Relaxed structures: InP

The crystal structure of InP was changed from zinc blende to R-3m, rocksalt, NiAs type or WC type. The composition was held, and the atoms and the lattice relaxed within each structure's symmetry.

InP (R-3m), relaxed in r2SCAN:
{"group": "R-3m", "cell": {"a": 4.156, "c": 20.808}, "sites": [["In", "6c", 0, 0, 0.4326], ["P", "6c", 0, 0, 0.0529]]}

InP (R-3m), relaxed in PBEsol:
{"group": "R-3m", "cell": {"a": 4.132, "c": 20.683}, "sites": [["In", "6c", 0, 0, 0.4327], ["P", "6c", 0, 0, 0.0533]]}
